Li4Sr4Bi3Sb (I4mm)

This crystal was built from LiSrBi (P4/nmm) by replacing 25% of the Bi by Sb in an ordered pattern.

How was it computed?
The geometry is from HSE06 (our DFT code, 420 eV cutoff) under symmetry constraints. Values from r2SCAN (our DFT code) and the machine-learned potential PET-MAD-S 1.6 follow a separate relaxation.

Computing times, on virtual CPUs of a shared AMD EPYC server
Method | k-points | One run
HSE06 (our DFT code) | 4×4×4 | 57 s on 4 CPUs
r2SCAN (our DFT code) | 4×4×4 | 51 s on 1 CPU
r2SCAN+rVV10 (VASP) | 4×4×4 | not given
HSE12 (our DFT code) | 3×3×3 | 62 s on 2 CPUs
PET-MAD-S 1.6 | n/a | under 1 s on 1 CPU
One run is the wall time to compute the 12-atom cell from scratch, at fixed geometry with those k-points, plus any analysis of its bands, orbitals and charges, which differs between methods. Semilocal runs correct the energies, forces and stresses of HSE12 (our DFT code) for a coarse k-mesh, and a single run's time leaves them out.

Spin-orbit coupling is left out of the properties listed below, though the crystal holds Bi and Sb.

Where are the atoms?
The crystal is tetragonal (I4mm). Its primitive cell in extended XYZ format, in Å:
12
Lattice="-4.8045 4.8045 0 -4.8045 -4.8045 0 4.8045 0 7.5019" pbc="T T T"
Li 4.778 0 7.49
Li 0.026 0 7.49
Li 2.402 -2.376 7.49
Li 2.402 2.376 7.49
Sr -7.207 0 2.413
Sr -2.402 0 2.394
Sr 0 2.402 5.117
Sr 0 -2.402 5.117
Sb 2.402 0 5.842
Bi -2.402 0 5.832
Bi -4.805 -2.402 1.671
Bi -4.805 2.402 1.671

What does the calculation predict?
Band gap (eV): HSE06 gives 1.19, r2SCAN gives 1.05
Formation energy (eV/atom): HSE06 gives −0.989, r2SCAN gives −1.029, PET-MAD-S 1.6 gives −1.041
Volume per atom (Å³): HSE06 gives 28.86, r2SCAN gives 29.02, PET-MAD-S 1.6 gives 28.90
Bulk modulus (GPa): HSE06 gives 33, r2SCAN gives 33, PET-MAD-S 1.6 gives 30
Harmonic-mean hole mass (m_e): r2SCAN gives 0.24

In HSE06 the gap is direct in this ordered cell. PBEsol in our DFT code disagrees on the band gap, giving 0.60 eV.

What is known of its stability?
At 0 K, PBEsol in our DFT code finds no imaginary vibration at the zone centre.